Relaxed structures: Rh2Sn

The amount of In in Rh2Sn was varied, by putting it in place of one Sn atom in cells of 24 and 12 atoms. In each cell the atoms and the lattice relaxed.

In substituting for Sn in Rh2Sn (Pnma), 12.5% In, relaxed in PBEsol:
24
Lattice="-5.5094 4.1861 -0.0077 5.5094 4.1861 0.0077 -0.0112 -4.1861 -8.0466" pbc="T T T"
Rh -3.646 -1.047 -7.482
Rh 1.819 -1.047 -7.498
Sn -1.013 -1.047 -7.238
In -1.015 3.14 -7.239
Rh 0.303 1.033 -6.193
Rh -5.207 1.06 -6.2
Rh -2.45 1.047 -5.863
Rh 3.059 1.046 -5.855
Sn 1.745 -1.047 -4.847
Sn 1.725 3.14 -4.842
Rh -0.906 -1.047 -4.593
Rh -0.909 3.14 -4.566
Rh 0.906 1.044 -3.451
Rh 0.906 5.235 -3.451
Sn -1.744 1.043 -3.215
Sn -1.744 5.236 -3.215
Rh -3.056 3.14 -2.198
Rh 2.449 3.14 -2.189
Rh 5.202 3.14 -1.851
Rh -0.291 3.14 -1.828
Sn 0.987 1.027 -0.797
Sn 0.987 5.252 -0.797
Rh -1.876 5.219 -0.58
Rh 3.634 5.246 -0.573

In substituting for Sn in Rh2Sn (Pnma), 25% In, relaxed in PBEsol:
12
Lattice="0 -4.1636 0 -5.5107 0 -0.0151 -0.0218 0 -8.0777" pbc="T T T"
Rh -3.665 -1.041 -7.523
In -0.998 -1.041 -7.273
Rh -5.175 -3.123 -6.198
Rh -2.417 -3.123 -5.907
Sn -3.761 -1.041 -4.884
Rh -0.897 -1.041 -4.598
Rh -4.618 -3.123 -3.463
Sn -1.766 -3.123 -3.235
Rh -3.09 -1.041 -2.201
Rh -0.327 -1.041 -1.87
Sn -4.568 -3.123 -0.795
Rh -1.914 -3.123 -0.609
